Relaxed structures: SrP4

In SrP4, one Sr atom in 6 was replaced by K or Ca. All runs used one cell of 30 atoms, in which the atoms and the lattice relaxed.

SrP4 (P-1), relaxed in r2SCAN:
{"group": "P-1", "cell": {"a": 5.329, "b": 6.074, "c": 7.937, "alpha": 82.19, "beta": 90.0, "gamma": 89.99}, "sites": [["P", "2i", 0.0882, 0.5914, 0.6036], ["P", "2i", 0.2067, 0.3056, 0.2373], ["P", "2i", 0.2933, 0.3057, 0.7373], ["P", "2i", 0.4118, 0.5914, 0.1036], ["Sr", "1a", 0, 0, 0], ["Sr", "1f", 0.5, 0, 0.5]]}

SrP4 (P-1), relaxed in PBEsol:
{"group": "P-1", "cell": {"a": 5.24, "b": 6.057, "c": 7.867, "alpha": 82.27, "beta": 90.0, "gamma": 89.98}, "sites": [["P", "2i", 0.0913, 0.594, 0.6018], ["P", "2i", 0.208, 0.3041, 0.2362], ["P", "2i", 0.292, 0.3041, 0.7363], ["P", "2i", 0.4086, 0.5939, 0.1018], ["Sr", "1a", 0, 0, 0], ["Sr", "1f", 0.5, 0, 0.5]]}

SrP4 (P-1), relaxed in r2SCAN+D3(BJ):
{"group": "P-1", "cell": {"a": 5.279, "b": 6.051, "c": 7.894, "alpha": 81.71, "beta": 90.0, "gamma": 89.99}, "sites": [["P", "2i", 0.0908, 0.5924, 0.602], ["P", "2i", 0.2028, 0.3049, 0.2365], ["P", "2i", 0.2972, 0.3049, 0.7366], ["P", "2i", 0.4092, 0.5924, 0.102], ["Sr", "1a", 0, 0, 0], ["Sr", "1f", 0.5, 0, 0.5]]}

SrP4 (P-1), relaxed in r2SCAN0:
{"group": "P-1", "cell": {"a": 5.308, "b": 6.074, "c": 7.889, "alpha": 82.65, "beta": 89.99, "gamma": 89.99}, "sites": [["P", "2i", 0.0874, 0.5899, 0.6038], ["P", "2i", 0.2096, 0.3068, 0.2378], ["P", "2i", 0.2905, 0.3068, 0.7378], ["P", "2i", 0.4126, 0.5899, 0.1038], ["Sr", "1a", 0, 0, 0], ["Sr", "1f", 0.5, 0, 0.5]]}

SrP4 (P-1), relaxed in HSE06:
{"group": "P-1", "cell": {"a": 5.325, "b": 6.075, "c": 7.908, "alpha": 82.97, "beta": 90.0, "gamma": 89.99}, "sites": [["P", "2i", 0.0867, 0.5903, 0.6043], ["P", "2i", 0.2126, 0.3061, 0.2382], ["P", "2i", 0.2874, 0.306, 0.7383], ["P", "2i", 0.4133, 0.5904, 0.1043], ["Sr", "1a", 0, 0, 0], ["Sr", "1f", 0.5, 0, 0.5]]}

K substituting for Sr in SrP4 (P-1), 1 in 6, relaxed in r2SCAN:
{"group": "P-1", "cell": {"a": 8.114, "b": 9.311, "c": 11.975, "alpha": 102.8, "beta": 99.85, "gamma": 114.32}, "sites": [["K", "1e", 0.5, 0.5, 0], ["P", "2i", 0.0174, 0.5471, 0.7819], ["P", "2i", 0.1185, 0.8374, 0.5771], ["P", "2i", 0.1239, 0.5694, 0.9661], ["P", "2i", 0.1668, 0.3272, 0.4304], ["P", "2i", 0.1759, 0.3448, 0.2429], ["P", "2i", 0.2113, 0.0902, 0.6965], ["P", "2i", 0.2123, 0.8222, 0.0837], ["P", "2i", 0.3117, 0.1139, 0.8808], ["P", "2i", 0.3466, 0.2046, 0.4447], ["P", "2i", 0.457, 0.5195, 0.2545], ["P", "2i", 0.4614, 0.2304, 0.6292], ["P", "2i", 0.4965, 0.9948, 0.0944], ["Sr", "1a", 0, 0, 0], ["Sr", "2i", 0.1541, 0.8284, 0.3279], ["Sr", "2i", 0.3386, 0.6684, 0.6712]]}

K substituting for Sr in SrP4 (P-1), 1 in 6, relaxed in PBEsol:
{"group": "P-1", "cell": {"a": 8.045, "b": 9.223, "c": 11.886, "alpha": 102.44, "beta": 100.58, "gamma": 114.6}, "sites": [["K", "1e", 0.5, 0.5, 0], ["P", "2i", 0.0196, 0.55, 0.7815], ["P", "2i", 0.1172, 0.835, 0.5749], ["P", "2i", 0.1265, 0.5686, 0.9673], ["P", "2i", 0.1718, 0.3315, 0.4325], ["P", "2i", 0.1748, 0.3407, 0.2421], ["P", "2i", 0.2088, 0.0896, 0.694], ["P", "2i", 0.2129, 0.8226, 0.0853], ["P", "2i", 0.3085, 0.1121, 0.8805], ["P", "2i", 0.3478, 0.2033, 0.4438], ["P", "2i", 0.4583, 0.5212, 0.2536], ["P", "2i", 0.4652, 0.228, 0.6303], ["P", "2i", 0.4999, 0.999, 0.0957], ["Sr", "1a", 0, 0, 0], ["Sr", "2i", 0.1507, 0.8265, 0.3268], ["Sr", "2i", 0.3397, 0.6686, 0.6712]]}

K substituting for Sr in SrP4 (P-1), 1 in 6, relaxed in r2SCAN+D3(BJ):
{"group": "P-1", "cell": {"a": 8.06, "b": 9.221, "c": 11.934, "alpha": 102.74, "beta": 100.43, "gamma": 114.22}, "sites": [["K", "1e", 0.5, 0.5, 0], ["P", "2i", 0.0211, 0.5493, 0.7828], ["P", "2i", 0.116, 0.835, 0.5752], ["P", "2i", 0.1258, 0.5687, 0.9675], ["P", "2i", 0.1699, 0.33, 0.4314], ["P", "2i", 0.1739, 0.3423, 0.2422], ["P", "2i", 0.2098, 0.09, 0.6949], ["P", "2i", 0.2151, 0.8234, 0.0857], ["P", "2i", 0.3082, 0.1127, 0.8799], ["P", "2i", 0.3497, 0.2054, 0.4455], ["P", "2i", 0.4545, 0.5191, 0.2521], ["P", "2i", 0.4638, 0.2292, 0.6306], ["P", "2i", 0.4992, 0.9972, 0.0951], ["Sr", "1a", 0, 0, 0], ["Sr", "2i", 0.1522, 0.8278, 0.3274], ["Sr", "2i", 0.3394, 0.6681, 0.6713]]}

K substituting for Sr in SrP4 (P-1), 1 in 6, relaxed in HSE06:
{"group": "P-1", "cell": {"a": 8.118, "b": 9.355, "c": 11.903, "alpha": 102.5, "beta": 99.54, "gamma": 114.79}, "sites": [["K", "1e", 0.5, 0.5, 0], ["P", "2i", 0.0135, 0.5448, 0.7805], ["P", "2i", 0.1223, 0.8391, 0.5798], ["P", "2i", 0.1229, 0.5701, 0.9658], ["P", "2i", 0.1654, 0.326, 0.43], ["P", "2i", 0.1765, 0.3464, 0.2438], ["P", "2i", 0.2089, 0.8209, 0.0814], ["P", "2i", 0.2123, 0.0901, 0.6969], ["P", "2i", 0.3158, 0.1161, 0.8823], ["P", "2i", 0.3419, 0.2027, 0.4433], ["P", "2i", 0.4597, 0.231, 0.6286], ["P", "2i", 0.46, 0.5207, 0.2567], ["P", "2i", 0.4957, 0.9933, 0.0938], ["Sr", "1a", 0, 0, 0], ["Sr", "2i", 0.1546, 0.8286, 0.3284], ["Sr", "2i", 0.3391, 0.6683, 0.6713]]}

Ca substituting for Sr in SrP4 (P-1), 1 in 6, relaxed in r2SCAN:
{"group": "P-1", "cell": {"a": 8.064, "b": 9.257, "c": 11.8, "alpha": 104.07, "beta": 98.79, "gamma": 113.48}, "sites": [["Ca", "1e", 0.5, 0.5, 0], ["P", "2i", 0.0132, 0.5378, 0.7777], ["P", "2i", 0.1248, 0.8502, 0.5883], ["P", "2i", 0.1255, 0.5655, 0.9646], ["P", "2i", 0.1589, 0.3247, 0.4265], ["P", "2i", 0.1708, 0.3414, 0.236], ["P", "2i", 0.2078, 0.1051, 0.7073], ["P", "2i", 0.211, 0.8206, 0.0839], ["P", "2i", 0.326, 0.1398, 0.8953], ["P", "2i", 0.3534, 0.2153, 0.4493], ["P", "2i", 0.4533, 0.5061, 0.2399], ["P", "2i", 0.4556, 0.2391, 0.6362], ["P", "2i", 0.4953, 0.9872, 0.0944], ["Sr", "1a", 0, 0, 0], ["Sr", "2i", 0.1739, 0.8376, 0.337], ["Sr", "2i", 0.3326, 0.6665, 0.6682]]}

Ca substituting for Sr in SrP4 (P-1), 1 in 6, relaxed in PBEsol:
{"group": "P-1", "cell": {"a": 7.991, "b": 9.195, "c": 11.696, "alpha": 103.78, "beta": 99.31, "gamma": 113.73}, "sites": [["Ca", "1e", 0.5, 0.5, 0], ["P", "2i", 0.0132, 0.5358, 0.7764], ["P", "2i", 0.127, 0.8517, 0.5883], ["P", "2i", 0.128, 0.564, 0.9657], ["P", "2i", 0.1597, 0.3281, 0.4276], ["P", "2i", 0.1679, 0.3389, 0.2347], ["P", "2i", 0.2051, 0.1067, 0.707], ["P", "2i", 0.2093, 0.8197, 0.0844], ["P", "2i", 0.3264, 0.1405, 0.897], ["P", "2i", 0.355, 0.2174, 0.4488], ["P", "2i", 0.4536, 0.5057, 0.2384], ["P", "2i", 0.4575, 0.2388, 0.6375], ["P", "2i", 0.4971, 0.99, 0.0957], ["Sr", "1a", 0, 0, 0], ["Sr", "2i", 0.1764, 0.8395, 0.3379], ["Sr", "2i", 0.3321, 0.6659, 0.6681]]}

Ca substituting for Sr in SrP4 (P-1), 1 in 6, relaxed in r2SCAN+D3(BJ):
{"group": "P-1", "cell": {"a": 8.006, "b": 9.175, "c": 11.762, "alpha": 104.04, "beta": 99.18, "gamma": 113.34}, "sites": [["Ca", "1e", 0.5, 0.5, 0], ["P", "2i", 0.0159, 0.5381, 0.7783], ["P", "2i", 0.1237, 0.8501, 0.5871], ["P", "2i", 0.1272, 0.5648, 0.9658], ["P", "2i", 0.16, 0.3269, 0.427], ["P", "2i", 0.1685, 0.3396, 0.2354], ["P", "2i", 0.2058, 0.106, 0.7065], ["P", "2i", 0.2124, 0.8212, 0.0854], ["P", "2i", 0.3237, 0.1391, 0.8949], ["P", "2i", 0.3563, 0.2174, 0.4502], ["P", "2i", 0.4512, 0.5048, 0.238], ["P", "2i", 0.4565, 0.239, 0.6374], ["P", "2i", 0.497, 0.9891, 0.095], ["Sr", "1a", 0, 0, 0], ["Sr", "2i", 0.1759, 0.8385, 0.3377], ["Sr", "2i", 0.3324, 0.6661, 0.6679]]}

Ca substituting for Sr in SrP4 (P-1), 1 in 6, relaxed in r2SCAN0:
{"group": "P-1", "cell": {"a": 8.052, "b": 9.263, "c": 11.722, "alpha": 103.75, "beta": 98.75, "gamma": 113.85}, "sites": [["Ca", "1e", 0.5, 0.5, 0], ["P", "2i", 0.0103, 0.5373, 0.7772], ["P", "2i", 0.1241, 0.5659, 0.9646], ["P", "2i", 0.1257, 0.851, 0.5894], ["P", "2i", 0.1593, 0.3236, 0.426], ["P", "2i", 0.1713, 0.342, 0.2368], ["P", "2i", 0.2089, 0.1045, 0.707], ["P", "2i", 0.2097, 0.8196, 0.0823], ["P", "2i", 0.328, 0.1399, 0.8955], ["P", "2i", 0.3511, 0.2137, 0.4487], ["P", "2i", 0.455, 0.2393, 0.6363], ["P", "2i", 0.455, 0.5072, 0.2418], ["P", "2i", 0.4951, 0.9863, 0.0937], ["Sr", "1a", 0, 0, 0], ["Sr", "2i", 0.1733, 0.8372, 0.3366], ["Sr", "2i", 0.3323, 0.6666, 0.6681]]}

Ca substituting for Sr in SrP4 (P-1), 1 in 6, relaxed in HSE06:
{"group": "P-1", "cell": {"a": 8.066, "b": 9.306, "c": 11.723, "alpha": 103.82, "beta": 98.53, "gamma": 113.94}, "sites": [["Ca", "1e", 0.5, 0.5, 0], ["P", "2i", 0.0086, 0.536, 0.7762], ["P", "2i", 0.124, 0.5659, 0.9641], ["P", "2i", 0.1276, 0.8512, 0.5903], ["P", "2i", 0.1587, 0.3232, 0.426], ["P", "2i", 0.172, 0.3423, 0.2366], ["P", "2i", 0.2077, 0.8192, 0.0814], ["P", "2i", 0.2091, 0.1044, 0.7074], ["P", "2i", 0.3297, 0.1412, 0.8965], ["P", "2i", 0.3492, 0.2121, 0.4476], ["P", "2i", 0.4549, 0.2391, 0.6358], ["P", "2i", 0.457, 0.5078, 0.2426], ["P", "2i", 0.4945, 0.986, 0.0938], ["Sr", "1a", 0, 0, 0], ["Sr", "2i", 0.1728, 0.8369, 0.3365], ["Sr", "2i", 0.3325, 0.6668, 0.6682]]}
